Tetragonal CeTeF from first principles

CeTeF was built from CeSF (P4/nmm) by replacing S by Te.

VASP relaxed the cell in PBEsol, with PBE PAW potentials (F, Te, Ce), a 520 eV cutoff, Gaussian smearing of 0.1 eV. That geometry also served for r2SCAN (VASP) and LDA (GPAW). A copy was also relaxed with the machine-learned potential SevenNet-l3i5.

Computing times, on virtual CPUs of a shared Intel Xeon server
Method | k-points | One run
PBEsol (VASP) | 10×10×6 | not given
LDA (GPAW) | 10×10×6 | 4.5 min on 8 CPUs
r2SCAN (VASP) | 10×10×6 | not given
SevenNet-l3i5 | n/a | under 1 s on 1 CPU
One run is the wall time to compute the 6-atom cell from scratch, at fixed geometry with those k-points, plus any analysis of its bands, orbitals and charges, which differs between methods.

Optical values are for the mean permittivity over polarisations, from direct transitions, broadened by 0.1 eV or more, and lack excitons, local fields and phonons. They have a k-mesh of their own (16×16×10), which can leave them a few per cent off. Where d or f shells are partly filled, semilocal DFT can put their empty levels several eV too low, or make an insulator a metal, and the spectrum is then far off. In tests on known crystals, the index and extinction at 193 nm were typically 0.1 off, and at times 0.6. Bulk CeTeF was computed with parallel spins. At its relaxed geometry under PBEsol, one antiparallel start ends within 15 meV per magnetic atom, so the true order is left open.

Property | Method and value
Formation energy (eV/atom) | PBEsol gives −2.465, SevenNet-l3i5 gives −2.516
Spin moment per atom (μB) | PBEsol gives 0.33, r2SCAN gives 0.33, LDA gives 0.32
Volume per atom (Å³) | PBEsol gives 21.73, SevenNet-l3i5 gives 22.78
Reflectance at 589 nm (%) | PBEsol gives 28.9, r2SCAN gives 28.3
Refractive index at 589 nm | PBEsol gives 3.00, r2SCAN gives 3.14
Extinction coefficient at 193 nm | PBEsol gives 1.77, r2SCAN gives 1.80
Bulk modulus (GPa) | SevenNet-l3i5 gives 49

It has no band gap in PBEsol, and the states at the Fermi level are mainly Ce f. VdW-DF2 in the program VASP disagrees on the volume per atom, giving 25.15 Å³. The hybrid HSE06 in the program VASP has no result, as it failed a test of convergence.

At 0 K, SevenNet-l3i5 finds no imaginary vibration in a supercell of 24 atoms.

The crystal is tetragonal (P4/nmm). Its primitive cell in extended XYZ format, in Å:
6
Lattice="4.1488 0 0 0 4.1488 0 0 0 7.5749" pbc="T T T"
F 0 0 0
F 2.074 2.074 0
Te 2.074 0 4.844
Te 0 2.074 2.73
Ce 2.074 0 1.506
Ce 0 2.074 6.069